Relaxed structures: Ge7S2Se4Te

In Ge7S2Se4Te, one Te atom in 4 was replaced by Cl, As or Sb. All runs used one cell of 56 atoms, in which the atoms and the lattice relaxed.

Ge7S2Se4Te (R3m), relaxed in r2SCAN:
{"group": "R3m", "cell": {"a": 3.917, "c": 74.391}, "sites": [["Ge", "3a", 0, 0, 0.1482], ["Ge", "3a", 0, 0, 0.2884], ["Ge", "3a", 0, 0, 0.434], ["Ge", "3a", 0, 0, 0.5739], ["Ge", "3a", 0, 0, 0.7148], ["Ge", "3a", 0, 0, 0.8625], ["Ge", "3a", 0, 0, 0.9996], ["S", "3a", 0, 0, 0.2116], ["S", "3a", 0, 0, 0.6375], ["Se", "3a", 0, 0, 0.3509], ["Se", "3a", 0, 0, 0.4993], ["Se", "3a", 0, 0, 0.785], ["Se", "3a", 0, 0, 0.9252], ["Te", "3a", 0, 0, 0.0691]]}

Ge7S2Se4Te (R3m), relaxed in PBEsol:
{"group": "R3m", "cell": {"a": 3.913, "c": 69.023}, "sites": [["Ge", "3a", 0, 0, 0.0019], ["Ge", "3a", 0, 0, 0.1381], ["Ge", "3a", 0, 0, 0.2872], ["Ge", "3a", 0, 0, 0.4273], ["Ge", "3a", 0, 0, 0.5669], ["Ge", "3a", 0, 0, 0.7126], ["Ge", "3a", 0, 0, 0.8526], ["S", "3a", 0, 0, 0.3612], ["S", "3a", 0, 0, 0.7869], ["Se", "3a", 0, 0, 0.0737], ["Se", "3a", 0, 0, 0.2136], ["Se", "3a", 0, 0, 0.4992], ["Se", "3a", 0, 0, 0.6484], ["Te", "3a", 0, 0, 0.9304]]}

Ge7S2Se4Te (R3m), relaxed in HSE06:
{"group": "R3m", "cell": {"a": 3.918, "c": 73.14}, "sites": [["Ge", "3a", 0, 0, 0.1479], ["Ge", "3a", 0, 0, 0.2883], ["Ge", "3a", 0, 0, 0.4337], ["Ge", "3a", 0, 0, 0.5736], ["Ge", "3a", 0, 0, 0.7143], ["Ge", "3a", 0, 0, 0.8623], ["Ge", "3a", 0, 0, 0.9994], ["S", "3a", 0, 0, 0.2119], ["S", "3a", 0, 0, 0.6379], ["Se", "3a", 0, 0, 0.3513], ["Se", "3a", 0, 0, 0.4996], ["Se", "3a", 0, 0, 0.7853], ["Se", "3a", 0, 0, 0.9255], ["Te", "3a", 0, 0, 0.0692]]}

Cl substituting for Te in Ge7S2Se4Te (R3m), 1 in 4, relaxed in r2SCAN:
{"group": "R3m", "cell": {"a": 7.769, "c": 75.842}, "sites": [["Cl", "3a", 0, 0, 0.0644], ["Ge", "3a", 0, 0, 0.1499], ["Ge", "3a", 0, 0, 0.2876], ["Ge", "3a", 0, 0, 0.4351], ["Ge", "3a", 0, 0, 0.5743], ["Ge", "3a", 0, 0, 0.7131], ["Ge", "3a", 0, 0, 0.8638], ["Ge", "3a", 0, 0, 0.9973], ["Ge", "9b", 0.0003, 0.5002, 0.8638], ["Ge", "9b", 0.0004, 0.5002, 0.5744], ["Ge", "9b", 0.1668, 0.3337, 0.6215], ["Ge", "9b", 0.167, 0.334, 0.4831], ["Ge", "9b", 0.1677, 0.3355, 0.3321], ["Ge", "9b", 0.1699, 0.3398, 0.7679], ["Ge", "9b", 0.172, 0.3441, 0.0455], ["S", "3a", 0, 0, 0.2128], ["S", "3a", 0, 0, 0.6389], ["S", "9b", 0.0002, 0.5001, 0.2128], ["S", "9b", 0.0035, 0.5018, 0.6367], ["Se", "3a", 0, 0, 0.3533], ["Se", "3a", 0, 0, 0.5006], ["Se", "3a", 0, 0, 0.7845], ["Se", "3a", 0, 0, 0.926], ["Se", "9b", 0.0008, 0.5004, 0.9255], ["Se", "9b", 0.0012, 0.5006, 0.3489], ["Se", "9b", 0.1668, 0.3336, 0.8342], ["Se", "9b", 0.1671, 0.3342, 0.1194], ["Te", "9b", 0.0013, 0.5007, 0.0669]]}

Cl substituting for Te in Ge7S2Se4Te (R3m), 1 in 4, relaxed in PBEsol (doubtful: it relaxed to a cell whose proportions differ from the given one's by over 8%):
{"group": "R3m", "cell": {"a": 7.79, "c": 69.343}, "sites": [["Cl", "3a", 0, 0, 0.067], ["Ge", "3a", 0, 0, 0.1478], ["Ge", "3a", 0, 0, 0.2873], ["Ge", "3a", 0, 0, 0.4336], ["Ge", "3a", 0, 0, 0.5728], ["Ge", "3a", 0, 0, 0.7128], ["Ge", "3a", 0, 0, 0.8623], ["Ge", "3a", 0, 0, 0.9975], ["Ge", "9b", 0.0005, 0.5002, 0.1476], ["Ge", "9b", 0.1668, 0.3336, 0.1955], ["Ge", "9b", 0.1676, 0.3353, 0.9061], ["Ge", "9b", 0.1687, 0.3374, 0.7662], ["Ge", "9b", 0.1692, 0.3384, 0.6206], ["Ge", "9b", 0.1706, 0.3412, 0.0449], ["Ge", "9b", 0.171, 0.3421, 0.3309], ["S", "3a", 0, 0, 0.2137], ["S", "3a", 0, 0, 0.6397], ["S", "9b", 0.0005, 0.5002, 0.2136], ["S", "9b", 0.0018, 0.5009, 0.6388], ["Se", "3a", 0, 0, 0.3536], ["Se", "3a", 0, 0, 0.5011], ["Se", "3a", 0, 0, 0.7852], ["Se", "3a", 0, 0, 0.9267], ["Se", "9b", 0.0005, 0.5002, 0.9266], ["Se", "9b", 0.0009, 0.5005, 0.3513], ["Se", "9b", 0.1667, 0.3334, 0.8346], ["Se", "9b", 0.1671, 0.3341, 0.1202], ["Te", "9b", 0.0012, 0.5006, 0.0693]]}

Cl substituting for Te in Ge7S2Se4Te (R3m), 1 in 4, relaxed in HSE06:
{"group": "R3m", "cell": {"a": 7.792, "c": 73.973}, "sites": [["Cl", "3a", 0, 0, 0.4348], ["Ge", "3a", 0, 0, 0.0654], ["Ge", "3a", 0, 0, 0.2124], ["Ge", "3a", 0, 0, 0.3509], ["Ge", "3a", 0, 0, 0.5023], ["Ge", "3a", 0, 0, 0.6368], ["Ge", "3a", 0, 0, 0.7865], ["Ge", "3a", 0, 0, 0.9261], ["Ge", "9b", 0.0002, 0.5001, 0.6368], ["Ge", "9b", 0.0006, 0.5003, 0.926], ["Ge", "9b", 0.0008, 0.5004, 0.3511], ["Ge", "9b", 0.0032, 0.5016, 0.2119], ["Ge", "9b", 0.0059, 0.503, 0.066], ["Ge", "9b", 0.0069, 0.5035, 0.5013], ["Ge", "9b", 0.0122, 0.5061, 0.7877], ["S", "3a", 0, 0, 0.2871], ["S", "3a", 0, 0, 0.8605], ["S", "9b", 0.1669, 0.3338, 0.6206], ["S", "9b", 0.1687, 0.3374, 0.196], ["Se", "3a", 0, 0, 0.1463], ["Se", "3a", 0, 0, 0.5737], ["Se", "3a", 0, 0, 0.7155], ["Se", "3a", 0, 0, 0.9996], ["Se", "9b", 0.0001, 0.5, 0.9994], ["Se", "9b", 0.0008, 0.5004, 0.714], ["Se", "9b", 0.1672, 0.3345, 0.9076], ["Se", "9b", 0.1674, 0.3348, 0.4834], ["Te", "9b", 0.1675, 0.335, 0.7655]]}

As substituting for Te in Ge7S2Se4Te (R3m), 1 in 4, relaxed in r2SCAN:
{"group": "R3m", "cell": {"a": 7.768, "c": 74.83}, "sites": [["As", "3a", 0, 0, 0.0697], ["Ge", "3a", 0, 0, 0.0003], ["Ge", "3a", 0, 0, 0.1477], ["Ge", "3a", 0, 0, 0.2885], ["Ge", "3a", 0, 0, 0.4341], ["Ge", "3a", 0, 0, 0.5736], ["Ge", "3a", 0, 0, 0.7157], ["Ge", "3a", 0, 0, 0.862], ["Ge", "9b", 0.0001, 0.5, 0.862], ["Ge", "9b", 0.0002, 0.5001, 0.2884], ["Ge", "9b", 0.0024, 0.5012, 0.0002], ["Ge", "9b", 0.0244, 0.5122, 0.7171], ["Ge", "9b", 0.1667, 0.3333, 0.907], ["Ge", "9b", 0.1671, 0.3342, 0.4807], ["Ge", "9b", 0.1696, 0.3392, 0.7662], ["S", "3a", 0, 0, 0.2112], ["S", "3a", 0, 0, 0.6374], ["S", "9b", 0.0001, 0.5, 0.2112], ["S", "9b", 0.1669, 0.3337, 0.9711], ["Se", "3a", 0, 0, 0.3513], ["Se", "3a", 0, 0, 0.4985], ["Se", "3a", 0, 0, 0.7836], ["Se", "3a", 0, 0, 0.9249], ["Se", "9b", 0.0003, 0.5001, 0.4989], ["Se", "9b", 0.0007, 0.5003, 0.7849], ["Se", "9b", 0.1667, 0.3334, 0.2583], ["Se", "9b", 0.1668, 0.3337, 0.6848], ["Te", "9b", 0.0001, 0.5001, 0.0698]]}

As substituting for Te in Ge7S2Se4Te (R3m), 1 in 4, relaxed in PBEsol (doubtful: it relaxed to a cell whose proportions differ from the given one's by over 8%):
{"group": "R3m", "cell": {"a": 7.776, "c": 68.921}, "sites": [["As", "3a", 0, 0, 0.4295], ["Ge", "3a", 0, 0, 0.067], ["Ge", "3a", 0, 0, 0.2124], ["Ge", "3a", 0, 0, 0.353], ["Ge", "3a", 0, 0, 0.5015], ["Ge", "3a", 0, 0, 0.6385], ["Ge", "3a", 0, 0, 0.7871], ["Ge", "3a", 0, 0, 0.9275], ["Ge", "9b", 0.0017, 0.5008, 0.3536], ["Ge", "9b", 0.0081, 0.504, 0.0683], ["Ge", "9b", 0.1667, 0.3334, 0.972], ["Ge", "9b", 0.1671, 0.3342, 0.2609], ["Ge", "9b", 0.168, 0.3359, 0.5458], ["Ge", "9b", 0.1701, 0.3403, 0.8345], ["Ge", "9b", 0.1802, 0.3604, 0.1184], ["S", "3a", 0, 0, 0.2872], ["S", "3a", 0, 0, 0.8613], ["S", "9b", 0.0001, 0.5001, 0.2871], ["S", "9b", 0.0015, 0.5007, 0.8609], ["Se", "3a", 0, 0, 0.1474], ["Se", "3a", 0, 0, 0.5739], ["Se", "3a", 0, 0, 0.7149], ["Se", "3a", 0, 0, 0.9998], ["Se", "9b", 0.0003, 0.5002, 0.5738], ["Se", "9b", 0.0012, 0.5006, 0.1478], ["Se", "9b", 0.1669, 0.3339, 0.3328], ["Se", "9b", 0.167, 0.3341, 0.0471], ["Te", "9b", 0.1668, 0.3335, 0.7634]]}

As substituting for Te in Ge7S2Se4Te (R3m), 1 in 4, relaxed in HSE06:
{"group": "R3m", "cell": {"a": 7.766, "c": 73.813}, "sites": [["As", "3a", 0, 0, 0.4305], ["Ge", "3a", 0, 0, 0.0661], ["Ge", "3a", 0, 0, 0.2115], ["Ge", "3a", 0, 0, 0.3525], ["Ge", "3a", 0, 0, 0.5], ["Ge", "3a", 0, 0, 0.6381], ["Ge", "3a", 0, 0, 0.785], ["Ge", "3a", 0, 0, 0.9265], ["Ge", "9b", 0.0008, 0.5004, 0.3528], ["Ge", "9b", 0.006, 0.503, 0.0673], ["Ge", "9b", 0.1667, 0.3334, 0.2599], ["Ge", "9b", 0.1667, 0.3335, 0.9715], ["Ge", "9b", 0.1669, 0.3338, 0.5451], ["Ge", "9b", 0.1682, 0.3365, 0.8333], ["Ge", "9b", 0.1789, 0.3579, 0.1169], ["S", "3a", 0, 0, 0.2886], ["S", "3a", 0, 0, 0.8624], ["S", "9b", 0.0005, 0.5002, 0.862], ["S", "9b", 0.1667, 0.3334, 0.6218], ["Se", "3a", 0, 0, 0.0012], ["Se", "3a", 0, 0, 0.1484], ["Se", "3a", 0, 0, 0.5748], ["Se", "3a", 0, 0, 0.7162], ["Se", "9b", 0.0001, 0.5, 0.5747], ["Se", "9b", 0.0004, 0.5002, 0.1482], ["Se", "9b", 0.1668, 0.3335, 0.3342], ["Se", "9b", 0.167, 0.3339, 0.0482], ["Te", "9b", 0.0001, 0.5001, 0.4305]]}

Sb substituting for Te in Ge7S2Se4Te (R3m), 1 in 4, relaxed in r2SCAN:
{"group": "R3m", "cell": {"a": 7.796, "c": 74.741}, "sites": [["Ge", "3a", 0, 0, 0.0001], ["Ge", "3a", 0, 0, 0.1378], ["Ge", "3a", 0, 0, 0.2847], ["Ge", "3a", 0, 0, 0.4264], ["Ge", "3a", 0, 0, 0.5659], ["Ge", "3a", 0, 0, 0.7117], ["Ge", "3a", 0, 0, 0.852], ["Ge", "9b", 0.0001, 0.5, 0.4264], ["Ge", "9b", 0.0004, 0.5002, 0.1379], ["Ge", "9b", 0.0017, 0.5008, 0.8523], ["Ge", "9b", 0.0044, 0.5022, 0.5663], ["Ge", "9b", 0.1667, 0.3334, 0.0451], ["Ge", "9b", 0.1673, 0.3347, 0.3336], ["Ge", "9b", 0.1717, 0.3434, 0.6169], ["S", "3a", 0, 0, 0.3628], ["S", "3a", 0, 0, 0.7888], ["S", "9b", 0.0001, 0.5001, 0.3626], ["S", "9b", 0.0002, 0.5001, 0.7886], ["Sb", "3a", 0, 0, 0.9292], ["Se", "3a", 0, 0, 0.0752], ["Se", "3a", 0, 0, 0.2148], ["Se", "3a", 0, 0, 0.5011], ["Se", "3a", 0, 0, 0.6492], ["Se", "9b", 0.0001, 0.5, 0.0751], ["Se", "9b", 0.1668, 0.3335, 0.8342], ["Se", "9b", 0.1668, 0.3335, 0.5482], ["Se", "9b", 0.1668, 0.3336, 0.9823], ["Te", "9b", 0.1667, 0.3335, 0.2638]]}

Sb substituting for Te in Ge7S2Se4Te (R3m), 1 in 4, relaxed in PBEsol (doubtful: it relaxed to a cell whose proportions differ from the given one's by over 8%):
{"group": "R3m", "cell": {"a": 7.792, "c": 69.146}, "sites": [["Ge", "3a", 0, 0, 0.1473], ["Ge", "3a", 0, 0, 0.2874], ["Ge", "3a", 0, 0, 0.4331], ["Ge", "3a", 0, 0, 0.5725], ["Ge", "3a", 0, 0, 0.7128], ["Ge", "3a", 0, 0, 0.8617], ["Ge", "3a", 0, 0, 0.9983], ["Ge", "9b", 0, 0.5, 0.5725], ["Ge", "9b", 0.001, 0.5005, 0.2874], ["Ge", "9b", 0.0034, 0.5017, 0.9984], ["Ge", "9b", 0.0095, 0.5048, 0.7139], ["Ge", "9b", 0.1672, 0.3344, 0.1949], ["Ge", "9b", 0.168, 0.3359, 0.4802], ["Ge", "9b", 0.1694, 0.3388, 0.7659], ["S", "3a", 0, 0, 0.2129], ["S", "3a", 0, 0, 0.6386], ["S", "9b", 0.0001, 0.5001, 0.213], ["S", "9b", 0.1668, 0.3335, 0.9721], ["Sb", "3a", 0, 0, 0.0707], ["Se", "3a", 0, 0, 0.3518], ["Se", "3a", 0, 0, 0.5006], ["Se", "3a", 0, 0, 0.7866], ["Se", "3a", 0, 0, 0.9261], ["Se", "9b", 0.0002, 0.5001, 0.7865], ["Se", "9b", 0.0003, 0.5001, 0.3518], ["Se", "9b", 0.0004, 0.5002, 0.5007], ["Se", "9b", 0.1667, 0.3334, 0.2595], ["Te", "9b", 0.0002, 0.5001, 0.0697]]}

Sb substituting for Te in Ge7S2Se4Te (R3m), 1 in 4, relaxed in HSE06:
{"group": "R3m", "cell": {"a": 7.794, "c": 73.734}, "sites": [["Ge", "3a", 0, 0, 0.1478], ["Ge", "3a", 0, 0, 0.2883], ["Ge", "3a", 0, 0, 0.4338], ["Ge", "3a", 0, 0, 0.5735], ["Ge", "3a", 0, 0, 0.7145], ["Ge", "3a", 0, 0, 0.8621], ["Ge", "3a", 0, 0, 0.9997], ["Ge", "9b", 0.0003, 0.5001, 0.2881], ["Ge", "9b", 0.0019, 0.5009, 0.9996], ["Ge", "9b", 0.0098, 0.5049, 0.7157], ["Ge", "9b", 0.1667, 0.3334, 0.9068], ["Ge", "9b", 0.1669, 0.3338, 0.1954], ["Ge", "9b", 0.1675, 0.335, 0.4809], ["Ge", "9b", 0.1689, 0.3377, 0.7668], ["S", "3a", 0, 0, 0.2116], ["S", "3a", 0, 0, 0.6375], ["S", "9b", 0.1668, 0.3335, 0.545], ["S", "9b", 0.1668, 0.3335, 0.9711], ["Sb", "3a", 0, 0, 0.0705], ["Se", "3a", 0, 0, 0.3511], ["Se", "3a", 0, 0, 0.4993], ["Se", "3a", 0, 0, 0.7854], ["Se", "3a", 0, 0, 0.9251], ["Se", "9b", 0, 0.5, 0.7853], ["Se", "9b", 0.0001, 0.5001, 0.4994], ["Se", "9b", 0.0003, 0.5001, 0.3513], ["Se", "9b", 0.1667, 0.3334, 0.2586], ["Te", "9b", 0.1667, 0.3334, 0.4026]]}
